Relaxed structures: WAl12

In WAl12, one Al atom in 24 was replaced by Zn, Cd or Sn. All runs used one cell of 26 atoms, in which the atoms and the lattice relaxed.

WAl12 (Im-3), relaxed in HSEsol+SOC:
{"group": "Im-3", "cell": {"a": 7.521}, "sites": [["Al", "24g", 0, 0.1859, 0.3078], ["W", "2a", 0, 0, 0]]}

Zn substituting for Al in WAl12 (Im-3), 1 in 24, relaxed in r2SCAN:
26
Lattice="0.0104 -7.5267 0 -7.558 0.0105 0 0 0 -7.5156" pbc="T T T"
Al -0.006 -5.223 -6.125
Al -5.188 -3.762 -6.063
Al -2.368 -3.76 -6.082
Al 0.003 -2.322 -6.114
Al -1.397 -7.517 -5.227
Al -3.767 -6.071 -5.167
Al -3.773 -1.446 -5.161
Al -6.143 0.004 -5.21
Al -6.089 -5.163 -3.758
Al -1.454 -5.166 -3.758
W -3.769 -3.759 -3.758
Al -6.091 -2.352 -3.758
Al -1.454 -2.353 -3.758
Al -3.773 -1.446 -2.354
Al -1.397 -7.517 -2.288
Al -3.767 -6.071 -2.348
Al -6.143 0.004 -2.306
Al -5.188 -3.762 -1.453
Al -0.006 -5.223 -1.39
Al -2.368 -3.76 -1.434
Al 0.003 -2.322 -1.401
Al -5.218 -6.114 0
Zn -2.342 -6.101 0
Al -5.237 -1.404 0
Al -2.323 -1.352 0
W -7.531 -0.004 0

Zn substituting for Al in WAl12 (Im-3), 1 in 24, relaxed in PBEsol:
26
Lattice="0.0098 -7.5207 0 -7.5541 0.0098 0 0 0 -7.5167" pbc="T T T"
Al -0.008 -5.21 -6.136
Al -5.177 -3.761 -6.074
Al -2.38 -3.758 -6.096
Al 0 -2.33 -6.125
Al -1.387 -7.51 -5.217
Al -3.763 -6.079 -5.159
Al -3.772 -1.435 -5.151
Al -6.149 0.003 -5.199
Al -6.097 -5.15 -3.758
Al -1.442 -5.151 -3.758
W -3.767 -3.757 -3.758
Al -6.1 -2.36 -3.758
Al -1.443 -2.361 -3.758
Al -3.763 -6.079 -2.357
Al -3.772 -1.435 -2.365
Al -1.387 -7.51 -2.299
Al -6.149 0.003 -2.317
Al -0.008 -5.21 -1.38
Al -5.177 -3.761 -1.443
Al -2.38 -3.758 -1.421
Al 0 -2.33 -1.392
Al -5.196 -6.122 0
Zn -2.348 -6.106 0
Al -5.225 -1.396 0
Al -2.338 -1.329 0
W -7.526 -0.004 0

Zn substituting for Al in WAl12 (Im-3), 1 in 24, relaxed in HSE06:
26
Lattice="0.0121 -7.5452 0 -7.5776 0.0122 0 0 0 -7.5336" pbc="T T T"
Al -0.006 -5.232 -6.149
Al -5.191 -3.771 -6.084
Al -2.382 -3.761 -6.1
Al -7.57 -2.324 -6.137
Al -1.387 -7.536 -5.232
Al -3.782 -6.091 -5.165
Al -3.783 -1.44 -5.164
Al -6.168 0.003 -5.214
Al -6.116 -5.163 -3.767
Al -1.453 -5.17 -3.767
W -3.779 -3.766 -3.767
Al -6.112 -2.363 -3.767
Al -1.45 -2.367 -3.767
Al -3.782 -6.091 -2.369
Al -3.783 -1.44 -2.37
Al -1.387 -7.536 -2.302
Al -6.168 0.003 -2.32
Al -0.006 -5.232 -1.384
Al -5.191 -3.771 -1.45
Al -2.382 -3.761 -1.434
Al -7.57 -2.324 -1.397
Al -5.224 -6.137 0
Zn -2.357 -6.133 0
Al -5.242 -1.395 0
Al -2.33 -1.345 0
W -7.544 -0.006 0

Zn substituting for Al in WAl12 (Im-3), 1 in 24, relaxed in HSEsol+SOC:
26
Lattice="0.0106 -7.5081 0 -7.5398 0.0106 0 0 0 -7.4977" pbc="T T T"
Al -0.007 -5.206 -6.122
Al -5.165 -3.754 -6.055
Al -2.374 -3.747 -6.074
Al -7.535 -2.314 -6.11
Al -1.381 -7.498 -5.208
Al -6.139 0.003 -5.189
Al -3.76 -6.063 -5.141
Al -3.765 -1.434 -5.138
Al -6.085 -5.138 -3.749
Al -1.445 -5.142 -3.749
W -3.76 -3.749 -3.749
Al -6.084 -2.355 -3.749
Al -1.444 -2.358 -3.749
Al -3.76 -6.063 -2.356
Al -3.765 -1.434 -2.36
Al -1.381 -7.498 -2.29
Al -6.139 0.003 -2.309
Al -0.007 -5.206 -1.376
Al -5.165 -3.754 -1.443
Al -2.374 -3.747 -1.424
Al -7.535 -2.314 -1.388
Al -5.194 -6.111 0
Zn -2.342 -6.102 0
Al -5.216 -1.39 0
Al -2.324 -1.331 0
W -7.508 -0.006 0

Cd substituting for Al in WAl12 (Im-3), 1 in 24, relaxed in r2SCAN:
26
Lattice="0.0224 -7.5603 0 -7.6055 0.0224 0 0 0 -7.5594" pbc="T T T"
Al 0.013 -5.251 -6.147
Al -5.208 -3.761 -6.092
Al -2.355 -3.731 -6.066
Al -7.573 -2.314 -6.143
Al -3.829 -6.09 -5.152
Al -3.788 -1.441 -5.194
Al -6.177 0.004 -5.242
Al -1.397 -0.008 -5.241
Al -6.132 -5.166 -3.78
Al -1.468 -5.202 -3.78
W -3.786 -3.761 -3.78
Al -1.45 -2.355 -3.78
Al -6.109 -2.346 -3.78
Al -3.829 -6.09 -2.408
Al -3.788 -1.441 -2.365
Al -6.177 0.004 -2.317
Al -1.397 -0.008 -2.318
Al -5.208 -3.761 -1.467
Al -2.355 -3.731 -1.493
Al 0.013 -5.251 -1.413
Al -7.573 -2.314 -1.416
Al -5.31 -6.105 0
Cd -2.46 -6.138 0
Al -5.252 -1.397 0
Al -2.287 -1.416 0
W -7.555 -0.009 0

Cd substituting for Al in WAl12 (Im-3), 1 in 24, relaxed in PBEsol:
26
Lattice="0.0222 -7.5537 0 -7.5985 0.0222 0 0 0 -7.5563" pbc="T T T"
Al 0.009 -5.236 -6.157
Al -7.567 -2.323 -6.153
Al -5.192 -3.758 -6.102
Al -2.368 -3.732 -6.082
Al -3.784 -1.429 -5.18
Al -6.183 0.004 -5.228
Al -1.388 -0.005 -5.232
Al -3.821 -6.096 -5.145
Al -6.137 -5.152 -3.778
Al -1.455 -5.184 -3.778
W -3.782 -3.76 -3.778
Al -6.117 -2.356 -3.778
Al -1.437 -2.365 -3.778
Al -3.821 -6.096 -2.411
Al -3.784 -1.429 -2.376
Al -6.183 0.004 -2.329
Al -1.388 -0.005 -2.325
Al -5.192 -3.758 -1.455
Al -2.368 -3.732 -1.474
Al 0.009 -5.236 -1.399
Al -7.567 -2.323 -1.403
Al -5.291 -6.11 0
Cd -2.461 -6.145 0
Al -5.233 -1.381 0
Al -2.3 -1.399 0
W -7.546 -0.008 0

Cd substituting for Al in WAl12 (Im-3), 1 in 24, relaxed in HSE06:
26
Lattice="0.027 -7.5768 0 -7.6218 0.027 0 0 0 -7.5731" pbc="T T T"
Al 0.01 -5.257 -6.169
Al -7.583 -2.324 -6.164
Al -5.207 -3.767 -6.111
Al -2.369 -3.735 -6.086
Al -3.838 -6.105 -5.153
Al -3.794 -1.434 -5.193
Al -6.2 0.004 -5.243
Al -1.389 -0.007 -5.245
Al -6.154 -5.163 -3.787
Al -1.464 -5.202 -3.787
W -3.793 -3.768 -3.787
Al -6.128 -2.357 -3.787
Al -1.444 -2.369 -3.787
Al -3.838 -6.105 -2.42
Al -3.794 -1.434 -2.38
Al -6.2 0.004 -2.33
Al -1.389 -0.007 -2.328
Al -5.207 -3.767 -1.462
Al -2.369 -3.735 -1.487
Al 0.01 -5.257 -1.404
Al -7.583 -2.324 -1.409
Cd -2.467 -6.166 0
Al -5.314 -6.122 0
Al -5.25 -1.381 0
Al -2.291 -1.408 0
W -7.565 -0.007 0

Cd substituting for Al in WAl12 (Im-3), 1 in 24, relaxed in HSEsol+SOC:
26
Lattice="0.0253 -7.5391 0 -7.5825 0.0254 0 0 0 -7.5356" pbc="T T T"
Al 0.01 -5.23 -6.141
Al -5.18 -3.749 -6.082
Al -2.362 -3.721 -6.061
Al -7.548 -2.313 -6.136
Al -3.775 -1.428 -5.165
Al -6.17 0.004 -5.216
Al -1.382 -0.005 -5.22
Al -3.813 -6.077 -5.129
Al -1.454 -5.173 -3.768
Al -6.121 -5.139 -3.768
W -3.774 -3.751 -3.768
Al -1.438 -2.359 -3.768
Al -6.099 -2.35 -3.768
Al -3.813 -6.077 -2.406
Al -3.775 -1.428 -2.37
Al -6.17 0.004 -2.32
Al -1.382 -0.005 -2.315
Al -5.18 -3.749 -1.454
Al -2.362 -3.721 -1.475
Al 0.01 -5.23 -1.394
Al -7.548 -2.313 -1.4
Al -5.281 -6.096 0
Cd -2.451 -6.136 0
Al -5.224 -1.374 0
Al -2.286 -1.394 0
W -7.528 -0.007 0

Sn substituting for Al in WAl12 (Im-3), 1 in 24, relaxed in r2SCAN:
26
Lattice="0.0093 -7.5572 0 -7.6062 0.0094 0 0 0 -7.6099" pbc="T T T"
Al -7.576 -2.307 -6.174
Al -7.585 -5.228 -6.136
Al -5.22 -3.766 -6.123
Al -2.326 -3.728 -6.053
Al -6.172 0.001 -5.289
Al -3.841 -6.101 -5.187
Al -3.792 -1.452 -5.242
Al -1.412 -0.031 -5.249
Al -6.131 -5.184 -3.805
Al -1.478 -5.233 -3.805
W -3.788 -3.774 -3.805
Al -1.439 -2.355 -3.805
Al -6.105 -2.343 -3.805
Al -3.841 -6.101 -2.423
Al -3.792 -1.452 -2.368
Al -1.412 -0.031 -2.361
Al -6.172 0.001 -2.321
Al -2.326 -3.728 -1.557
Al -7.585 -5.228 -1.473
Al -5.22 -3.766 -1.486
Al -7.576 -2.307 -1.436
Al -5.383 -6.086 0
Sn -2.451 -6.1 0
Al -2.3 -1.49 0
Al -5.267 -1.418 0
W -0.002 -0.006 0

Sn substituting for Al in WAl12 (Im-3), 1 in 24, relaxed in PBEsol:
26
Lattice="0.0101 -7.5573 0 -7.6003 0.0101 0 0 0 -7.6006" pbc="T T T"
Al -7.568 -2.317 -6.177
Al -7.582 -5.214 -6.145
Al -5.201 -3.764 -6.131
Al -2.337 -3.73 -6.064
Al -6.179 0.002 -5.269
Al -3.838 -6.11 -5.174
Al -3.788 -1.441 -5.224
Al -1.402 -0.03 -5.233
Al -6.139 -5.172 -3.8
Al -1.466 -5.223 -3.8
W -3.785 -3.775 -3.8
Al -6.11 -2.353 -3.8
Al -1.425 -2.37 -3.8
Al -3.838 -6.11 -2.427
Al -3.788 -1.441 -2.376
Al -1.402 -0.03 -2.368
Al -6.179 0.002 -2.331
Al -7.582 -5.214 -1.456
Al -5.201 -3.764 -1.469
Al -2.337 -3.73 -1.537
Al -7.568 -2.317 -1.424
Al -5.372 -6.095 0
Sn -2.457 -6.118 0
Al -2.309 -1.48 0
Al -5.248 -1.401 0
W -0.001 -0.009 0

Sn substituting for Al in WAl12 (Im-3), 1 in 24, relaxed in HSE06:
26
Lattice="0.0112 -7.5738 0 -7.6161 0.0112 0 0 0 -7.6172" pbc="T T T"
Al -7.599 -5.23 -6.154
Al -7.584 -2.316 -6.188
Al -5.216 -3.772 -6.139
Al -2.339 -3.738 -6.07
Al -6.187 0.003 -5.287
Al -3.843 -6.118 -5.188
Al -3.794 -1.449 -5.239
Al -1.407 -0.029 -5.248
Al -6.144 -5.186 -3.809
Al -1.472 -5.237 -3.809
W -3.791 -3.784 -3.809
Al -6.116 -2.354 -3.809
Al -1.433 -2.369 -3.809
Al -3.843 -6.118 -2.429
Al -3.794 -1.449 -2.378
Al -1.407 -0.029 -2.369
Al -6.187 0.003 -2.331
Al -7.599 -5.23 -1.463
Al -5.216 -3.772 -1.478
Al -2.339 -3.738 -1.547
Al -7.584 -2.316 -1.43
Al -5.391 -6.104 0
Sn -2.46 -6.127 0
Al -2.308 -1.486 0
Al -5.263 -1.409 0
W -0.001 -0.008 0

Sn substituting for Al in WAl12 (Im-3), 1 in 24, relaxed in HSEsol+SOC:
26
Lattice="0.011 -7.5376 0 -7.5806 0.011 0 0 0 -7.5788" pbc="T T T"
Al -7.55 -2.305 -6.159
Al -7.563 -5.204 -6.126
Al -5.189 -3.755 -6.109
Al -2.332 -3.722 -6.044
Al -6.161 0.004 -5.259
Al -3.822 -6.089 -5.162
Al -3.777 -1.442 -5.21
Al -1.399 -0.028 -5.222
Al -6.114 -5.159 -3.789
Al -1.464 -5.209 -3.789
W -3.773 -3.766 -3.789
Al -1.425 -2.361 -3.789
Al -6.088 -2.346 -3.789
Al -3.822 -6.089 -2.417
Al -3.777 -1.442 -2.368
Al -1.399 -0.028 -2.357
Al -6.161 0.004 -2.32
Al -7.563 -5.204 -1.452
Al -5.189 -3.755 -1.469
Al -2.332 -3.722 -1.535
Al -7.55 -2.305 -1.42
Al -5.362 -6.079 0
Sn -2.446 -6.1 0
Al -2.3 -1.474 0
Al -5.24 -1.4 0
W -0.002 -0.007 0
